Relaxed structures: InGa2Al2P5

Films of InGa2Al2P5 with (100) faces were cut to different thicknesses. Each has the bulk's composition, and bare surfaces. Indices refer to the conventional cell of the ordered crystal (Imm2). On the tetragonal axes of the simpler crystal in which Al and Ga aren't told apart, (100) is of the type {100}. The in-plane lattice was held at the bulk's, and all atoms relaxed.

InGa2Al2P5 (Imm2), relaxed in LDA (VASP):
{"group": "Imm2", "cell": {"a": 3.887, "b": 3.891, "c": 27.53}, "sites": [["Al", "2a", 0, 0, 0.4045], ["Al", "2a", 0, 0, 0.5985], ["Ga", "2a", 0, 0, 0.0015], ["Ga", "2a", 0, 0, 0.1955], ["In", "2a", 0, 0, 0.7998], ["P", "2b", 0, 0.5, 0.1472], ["P", "2b", 0, 0.5, 0.3566], ["P", "2b", 0, 0.5, 0.55], ["P", "2b", 0, 0.5, 0.7432], ["P", "2b", 0, 0.5, 0.9532]]}

The (100) surface of InGa2Al2P5 (Imm2), 3.9 Å film, relaxed in LDA (VASP):
20
Lattice="3.8912 0 0 0 27.5302 0 0 0 14.9434" pbc="T T F"
P 0 25.949 6.131
P 0 20.596 6.242
P 0 3.748 6.254
P 0 9.549 6.445
P 0 14.784 6.427
Al 1.946 25.063 7.04
Al 1.946 2.833 7.131
In 1.946 19.491 7.248
Ga 1.946 8.611 7.293
Ga 1.946 13.909 7.347
Ga 0 0.144 7.596
Ga 0 22.377 7.65
In 0 5.726 7.695
Al 0 16.598 7.812
Al 0 11.298 7.904
P 1.946 1.019 8.516
P 1.946 23.314 8.499
P 1.946 6.831 8.701
P 1.946 17.513 8.689
P 1.946 12.184 8.813

The (100) surface of InGa2Al2P5 (Imm2), 5.8 Å film, relaxed in LDA (VASP):
30
Lattice="3.8912 0 0 0 27.5302 0 0 0 16.8868" pbc="T T F"
P 0 3.918 6.207
P 0 9.677 6.341
P 0 15.085 6.342
P 0 20.918 6.278
P 0 26.173 6.321
Al 1.946 2.807 6.817
In 1.946 19.509 6.788
Ga 1.946 8.542 6.897
Ga 1.946 13.952 6.899
Al 1.946 25.029 6.852
P 1.946 1.107 8.443
In 0 5.184 8.443
P 1.946 6.789 8.443
Al 0 10.811 8.443
P 1.946 12.187 8.443
Al 0 16.224 8.443
P 1.946 17.594 8.443
Ga 0 21.922 8.443
P 1.946 23.297 8.443
Ga 0 27.265 8.443
Ga 1.946 8.542 9.99
Ga 1.946 13.952 9.988
Al 1.946 25.029 10.034
Al 1.946 2.807 10.069
In 1.946 19.509 10.099
P 0 9.677 10.546
P 0 15.085 10.545
P 0 20.918 10.608
P 0 26.173 10.565
P 0 3.918 10.679

The (100) surface of InGa2Al2P5 (Imm2), 7.8 Å film, relaxed in LDA (VASP):
40
Lattice="3.8912 0 0 0 27.5302 0 0 0 18.8302" pbc="T T F"
P 0 15.074 6.065
P 0 9.509 6.184
P 0 3.769 6.335
P 0 21.121 6.296
P 0 26.289 6.611
Ga 1.946 13.996 6.722
Ga 1.946 8.472 6.907
In 1.946 19.728 6.857
Al 1.946 2.755 7.106
Al 1.946 25.171 7.208
Al 0 16.334 8.048
Al 0 10.872 8.098
P 1.946 12.221 8.195
P 1.946 17.666 8.232
In 0 5.246 8.382
Ga 0 22.062 8.44
P 1.946 6.82 8.511
P 1.946 23.388 8.69
Ga 0 27.382 8.687
P 1.946 1.192 8.826
P 0 14.957 10.004
P 0 9.623 10.14
Ga 1.946 13.617 10.143
P 0 20.585 10.319
Ga 1.946 8.296 10.39
In 1.946 19.011 10.448
P 0 3.901 10.598
P 0 25.987 10.635
Al 1.946 24.637 10.732
Al 1.946 2.569 10.782
Al 0 11.406 11.623
Al 0 16.52 11.724
Ga 0 22.238 11.923
In 0 5.963 11.974
Ga 0 0.231 12.109
P 1.946 12.524 12.219
P 1.946 7.356 12.534
P 1.946 17.534 12.496
P 1.946 23.274 12.646
P 1.946 1.309 12.765
